Relaxed structures: Ca2HgSn

Films of Ca2HgSn with (110) faces were cut to different thicknesses. Each has the bulk's composition, and bare surfaces. The in-plane lattice was held at the bulk's, and all atoms relaxed.

Ca2HgSn (Fm-3m), relaxed in r2SCAN+SOC:
{"group": "Fm-3m", "cell": {"a": 7.613}, "sites": [["Ca", "8c", 0.25, 0.25, 0.25], ["Hg", "4a", 0, 0, 0], ["Sn", "4b", 0, 0, 0.5]]}

The (110) surface of Ca2HgSn (Fm-3m), 8.0 Å film, relaxed in r2SCAN:
12
Lattice="5.4033 0 0 0 7.6414 0 0 0 18.3388" pbc="T T F"
Sn 2.702 0 6.406
Ca 0 1.812 6.486
Ca 0 5.829 6.486
Hg 2.702 3.821 6.579
Hg 0 0 9.169
Ca 2.702 1.841 9.169
Sn 0 3.821 9.169
Ca 2.702 5.8 9.169
Hg 2.702 3.821 11.759
Sn 2.702 0 11.933
Ca 0 1.812 11.853
Ca 0 5.829 11.853

The (110) surface of Ca2HgSn (Fm-3m), 8.0 Å film, relaxed in PBEsol:
12
Lattice="5.3359 0 0 0 7.5462 0 0 0 18.3388" pbc="T T F"
Sn 2.668 0 6.438
Ca 0 1.814 6.491
Ca 0 5.732 6.491
Hg 2.668 3.773 6.624
Hg 0 0 9.169
Ca 2.668 1.826 9.169
Sn 0 3.773 9.169
Ca 2.668 5.72 9.169
Hg 2.668 3.773 11.715
Ca 0 1.814 11.848
Ca 0 5.732 11.848
Sn 2.668 0 11.901

The (110) surface of Ca2HgSn (Fm-3m), 8.0 Å film, relaxed in r2SCAN+SOC:
12
Lattice="5.383 0 0 0 7.6127 0 0 0 18.3388" pbc="T T F"
Sn 2.692 0 6.388
Ca 0 1.816 6.487
Ca 0 5.797 6.487
Hg 2.692 3.806 6.618
Hg 0 0 9.169
Ca 2.692 1.83 9.169
Sn 0 3.806 9.169
Ca 2.692 5.783 9.169
Hg 2.692 3.806 11.721
Ca 0 1.816 11.852
Ca 0 5.797 11.852
Sn 2.692 0 11.95

The (110) surface of Ca2HgSn (Fm-3m), 10.7 Å film, relaxed in r2SCAN:
16
Lattice="5.4033 0 0 0 7.6414 0 0 0 21.0082" pbc="T T F"
Ca 0 1.837 6.437
Ca 0 5.804 6.437
Sn 2.702 0 6.53
Hg 2.702 3.821 6.558
Sn 0 3.821 9.035
Hg 0 0 9.057
Ca 2.702 1.895 9.208
Ca 2.702 5.746 9.208
Ca 0 1.926 11.8
Ca 0 5.716 11.8
Sn 2.702 0 11.974
Hg 2.702 3.821 11.951
Hg 0 0 14.45
Sn 0 3.821 14.478
Ca 2.702 1.984 14.572
Ca 2.702 5.658 14.572

The (110) surface of Ca2HgSn (Fm-3m), 10.7 Å film, relaxed in PBEsol:
16
Lattice="5.3359 0 0 0 7.5462 0 0 0 21.0082" pbc="T T F"
Ca 0 1.832 6.456
Ca 0 5.715 6.456
Sn 2.668 0 6.583
Hg 2.668 3.773 6.656
Hg 0 0 9.041
Sn 0 3.773 9.047
Ca 2.668 1.872 9.236
Ca 2.668 5.674 9.236
Ca 0 1.901 11.772
Ca 0 5.646 11.772
Sn 2.668 0 11.961
Hg 2.668 3.773 11.967
Hg 0 0 14.352
Sn 0 3.773 14.426
Ca 2.668 1.941 14.552
Ca 2.668 5.605 14.552

The (110) surface of Ca2HgSn (Fm-3m), 10.7 Å film, relaxed in r2SCAN+SOC:
16
Lattice="5.383 0 0 0 7.6127 0 0 0 21.0082" pbc="T T F"
Ca 0 1.843 6.435
Ca 0 5.77 6.435
Sn 2.692 0 6.526
Hg 2.692 3.806 6.603
Hg 0 0 9.039
Sn 0 3.806 9.037
Ca 2.692 1.886 9.215
Ca 2.692 5.726 9.215
Ca 0 1.92 11.794
Ca 0 5.693 11.794
Sn 2.692 0 11.971
Hg 2.692 3.806 11.969
Hg 0 0 14.406
Sn 0 3.806 14.482
Ca 2.692 1.964 14.573
Ca 2.692 5.649 14.573

The (110) surface of Ca2HgSn (Fm-3m), 13.3 Å film, relaxed in r2SCAN:
20
Lattice="5.4033 0 0 0 7.6414 0 0 0 23.6776" pbc="T T F"
Sn 2.702 0 6.448
Ca 0 1.823 6.442
Ca 0 5.819 6.442
Hg 2.702 3.821 6.519
Hg 0 0 9.087
Ca 2.702 1.878 9.147
Sn 0 3.821 9.085
Ca 2.702 5.764 9.147
Sn 2.702 0 11.839
Ca 0 1.894 11.839
Hg 2.702 3.821 11.839
Ca 0 5.748 11.839
Ca 2.702 1.878 14.531
Ca 2.702 5.764 14.531
Hg 0 0 14.591
Sn 0 3.821 14.593
Sn 2.702 0 17.229
Ca 0 1.823 17.236
Hg 2.702 3.821 17.159
Ca 0 5.819 17.236

The (110) surface of Ca2HgSn (Fm-3m), 13.3 Å film, relaxed in PBEsol:
20
Lattice="5.3359 0 0 0 7.5462 0 0 0 23.6776" pbc="T T F"
Sn 2.668 0 6.517
Ca 0 1.822 6.477
Ca 0 5.725 6.477
Hg 2.668 3.773 6.609
Hg 0 0 9.078
Sn 0 3.773 9.116
Ca 2.668 1.857 9.184
Ca 2.668 5.689 9.184
Sn 2.668 0 11.839
Ca 0 1.868 11.839
Hg 2.668 3.773 11.839
Ca 0 5.678 11.839
Ca 2.668 1.857 14.494
Ca 2.668 5.689 14.494
Hg 0 0 14.6
Sn 0 3.773 14.561
Hg 2.668 3.773 17.069
Sn 2.668 0 17.16
Ca 0 1.822 17.201
Ca 0 5.725 17.201

The (110) surface of Ca2HgSn (Fm-3m), 13.3 Å film, relaxed in r2SCAN+SOC:
20
Lattice="5.383 0 0 0 7.6127 0 0 0 23.6776" pbc="T T F"
Sn 2.692 0 6.44
Ca 0 1.83 6.442
Ca 0 5.783 6.442
Hg 2.692 3.806 6.562
Hg 0 0 9.065
Sn 0 3.806 9.092
Ca 2.692 1.87 9.154
Ca 2.692 5.743 9.154
Sn 2.692 0 11.839
Ca 0 1.887 11.839
Hg 2.692 3.806 11.839
Ca 0 5.726 11.839
Ca 2.692 1.87 14.524
Ca 2.692 5.743 14.524
Hg 0 0 14.612
Sn 0 3.806 14.586
Hg 2.692 3.806 17.116
Sn 2.692 0 17.238
Ca 0 1.83 17.236
Ca 0 5.783 17.236

The (110) surface of Ca2HgSn (Fm-3m), 16.0 Å film, relaxed in r2SCAN:
24
Lattice="5.4033 0 0 0 7.6414 0 0 0 26.347" pbc="T T F"
Ca 0 1.83 6.409
Ca 0 5.812 6.409
Sn 2.702 0 6.458
Hg 2.702 3.821 6.518
Hg 0 0 9.031
Sn 0 3.821 9.03
Ca 2.702 1.886 9.155
Ca 2.702 5.755 9.155
Ca 0 1.908 11.769
Ca 0 5.733 11.769
Sn 2.702 0 11.905
Hg 2.702 3.821 11.898
Hg 0 0 14.449
Sn 0 3.821 14.442
Ca 2.702 1.912 14.578
Ca 2.702 5.729 14.578
Ca 0 1.935 17.192
Ca 0 5.707 17.192
Sn 2.702 0 17.317
Hg 2.702 3.821 17.316
Hg 0 0 19.829
Ca 2.702 1.991 19.938
Sn 0 3.821 19.889
Ca 2.702 5.65 19.938

The (110) surface of Ca2HgSn (Fm-3m), 16.0 Å film, relaxed in PBEsol:
24
Lattice="5.3359 0 0 0 7.5462 0 0 0 26.347" pbc="T T F"
Sn 2.668 0 6.537
Ca 0 1.825 6.46
Ca 0 5.722 6.46
Hg 2.668 3.773 6.642
Hg 0 0 9.052
Sn 0 3.773 9.071
Ca 2.668 1.863 9.212
Ca 2.668 5.683 9.212
Ca 0 1.885 11.774
Ca 0 5.661 11.774
Sn 2.668 0 11.929
Hg 2.668 3.773 11.93
Hg 0 0 14.417
Sn 0 3.773 14.418
Ca 2.668 1.888 14.573
Ca 2.668 5.658 14.573
Ca 0 1.91 17.135
Ca 0 5.636 17.135
Sn 2.668 0 17.276
Hg 2.668 3.773 17.295
Hg 0 0 19.705
Sn 0 3.773 19.81
Ca 2.668 1.949 19.887
Ca 2.668 5.598 19.887

The (110) surface of Ca2HgSn (Fm-3m), 16.0 Å film, relaxed in r2SCAN+SOC:
24
Lattice="5.383 0 0 0 7.6127 0 0 0 26.347" pbc="T T F"
Ca 0 1.836 6.412
Ca 0 5.777 6.412
Sn 2.692 0 6.454
Hg 2.692 3.806 6.567
Hg 0 0 9.021
Sn 0 3.806 9.036
Ca 2.692 1.877 9.166
Ca 2.692 5.735 9.166
Ca 0 1.901 11.768
Ca 0 5.712 11.768
Sn 2.692 0 11.912
Hg 2.692 3.806 11.905
Hg 0 0 14.442
Sn 0 3.806 14.435
Ca 2.692 1.906 14.579
Ca 2.692 5.707 14.579
Ca 0 1.929 17.181
Ca 0 5.684 17.181
Sn 2.692 0 17.311
Hg 2.692 3.806 17.326
Hg 0 0 19.78
Ca 2.692 1.971 19.935
Sn 0 3.806 19.893
Ca 2.692 5.642 19.935
